Trigonal Nb2VMoC4 from first principles

This crystal was built from Ti2VMoC4 (R3m; itself made from HfTa2VC4 by substitution) by replacing Ti by Nb.

How was it computed?
We optimised the atoms and lattice with plane-wave r2SCAN in our DFT code, keeping the symmetry. For comparison we relaxed it with the hybrid HSE06 (our DFT code), PBEsol (our DFT code) and the machine-learned potential SevenNet-l3i5.

Computing times, on virtual CPUs of a shared AMD EPYC server
Method | k-points | One run
r2SCAN (our DFT code) | 15×15×15 | 2.2 min on 1 CPU
r2SCAN (VASP) | 15×15×15 | not given
PBEsol (our DFT code) | 15×15×15 | 91 s on 1 CPU
r2SCAN+SOC (our DFT code) | 15×15×15 | 3.1 min on 4 CPUs
HSE06 (our DFT code) | 12×12×12 | 57 s on 16 CPUs
SevenNet-l3i5 | n/a | under 1 s on 1 CPU
One run is the wall time to compute the 8-atom cell from scratch, at fixed geometry with those k-points, plus any analysis of its bands, orbitals and charges, which differs between methods.

The formation energy's elemental references include diamond-cubic C. HSE06 tends to make a metal's bands too wide and its moments too large, so a GGA is often nearer to measurement. The density of states is a broadened average over interpolated bands, and can be 20% or more from the value at the Fermi level itself.

Where are the atoms?
The crystal is trigonal (R3m). Its primitive cell in extended XYZ format, in Å:
8
Lattice="-3.0986 0 0 1.5493 -2.6835 0 1.5493 0.8945 10.0635" pbc="T T T"
C -1.549 -0.894 1.241
C 0 0 3.859
C 1.549 -0.894 8.663
C 0 -1.789 6.361
Nb 0 -1.789 9.963
Nb 0 -1.789 2.571
V 0 0 7.559
Mo 1.549 -0.894 5.069

What does the calculation predict?
Formation energy (eV/atom): r2SCAN gives −0.445, HSE06 gives −0.417, PBEsol gives −0.410, SevenNet-l3i5 gives −0.347
Volume per atom (Å³): r2SCAN gives 10.46, HSE06 gives 10.24, PBEsol gives 10.24, SevenNet-l3i5 gives 10.64
Bulk modulus (GPa): PBEsol gives 327
Density of states at E_F (states/eV per atom): r2SCAN gives 0.43, HSE06 gives 0.26, PBEsol gives 0.46
Shear modulus (GPa): PBEsol gives 201
Debye temperature from elasticity (K): PBEsol gives 776
Highest phonon at Γ (cm⁻¹): PBEsol gives 676, SevenNet-l3i5 gives 669

It has no band gap in r2SCAN, and the states at the Fermi level are mainly V d, Nb d and Mo d. It has none in HSE06 either.

What is known of its stability?
At 0 K, PBEsol finds an imaginary vibration in a supercell of 1000 atoms, which may only come from too few k-points.